SrGeS3 (R3m)

The starting structure is that of Bi2Se3 (R-3m), with Bi replaced by equal parts of Sr and Ge and Se replaced by S in one ordered arrangement.

Structure relaxed by rev-vdW-DF2 in the program VASP. Also run on that structure: the hybrid HSE06@PBE (GPAW) and GLLB-SC (GPAW).

Computing times, on virtual CPUs of a shared server
Method | k-points | One run
rev-vdW-DF2 (VASP) | 11×11×11 | not given
GLLB-SC (GPAW) | 11×11×11 | 8.3 min on 2 CPUs
HSE06@PBE (GPAW) | 6×6×6 | 25 min on 2 CPUs
One run is the wall time to compute the 5-atom cell from scratch, at fixed geometry with those k-points, plus any analysis of its bands, orbitals and charges, which differs between methods.

A machine-learned potential finds that this structure, once disturbed, distorts and gains at least 248 meV per atom. The formation energy's elemental references include the S8 molecule.

The crystal is trigonal (R3m). Its primitive cell in extended XYZ format, in Å:
5
Lattice="-3.9154 0 0 1.9577 -3.3908 0 1.9577 1.1303 8.3638" pbc="T T T"
S 0 -2.261 8.084
S 0 -2.261 3.43
S 0 0 5.359
Ge 1.958 -1.13 6.503
Sr -1.958 -1.13 1.716

Sr has 6 S at 2.84 to 3.02 Å; Ge has 6 S at 2.53 to 2.76 Å.

Property | Method and value
Band gap (eV) | rev-vdW-DF2 gives 0.19, HSE06@PBE gives 0.54, GLLB-SC gives 0.55
Formation energy (eV/atom) | rev-vdW-DF2 gives −0.745
Volume per atom (Å³) | rev-vdW-DF2 gives 22.21
Harmonic-mean hole mass (m_e) | GLLB-SC gives 1.00